Relaxed structures: KIBr2

In KIBr2, every K atom was replaced by Li, Na or Rb. Each began in the structure of KIBr2, and the atoms and the lattice relaxed within its symmetry.

KIBr2 (R-3m), relaxed in LDA (GPAW):
{"group": "R-3m", "cell": {"a": 5.03, "c": 23.867}, "sites": [["Br", "6c", 0, 0, 0.387], ["I", "3b", 0, 0, 0.5], ["K", "3a", 0, 0, 0]]}

LiIBr2 (R-3m), relaxed in LDA (GPAW):
{"group": "R-3m", "cell": {"a": 4.057, "c": 24.014}, "sites": [["Br", "6c", 0, 0, 0.3877], ["I", "3b", 0, 0, 0.5], ["Li", "3a", 0, 0, 0]]}

NaIBr2 (R-3m), relaxed in LDA (GPAW):
{"group": "R-3m", "cell": {"a": 4.383, "c": 24.395}, "sites": [["Br", "6c", 0, 0, 0.3895], ["I", "3b", 0, 0, 0.5], ["Na", "3a", 0, 0, 0]]}

RbIBr2 (R-3m), held on the lattice of KIBr2, relaxed in r2SCAN (our DFT code):
{"group": "R-3m", "cell": {"a": 5.231, "c": 24.654}, "sites": [["Br", "6c", 0, 0, 0.3904], ["I", "3b", 0, 0, 0.5], ["Rb", "3a", 0, 0, 0]]}

RbIBr2 (R-3m), held on the lattice of KIBr2, relaxed in LDA (GPAW):
{"group": "R-3m", "cell": {"a": 5.03, "c": 23.869}, "sites": [["Br", "6c", 0, 0, 0.3882], ["I", "3b", 0, 0, 0.5], ["Rb", "3a", 0, 0, 0]]}
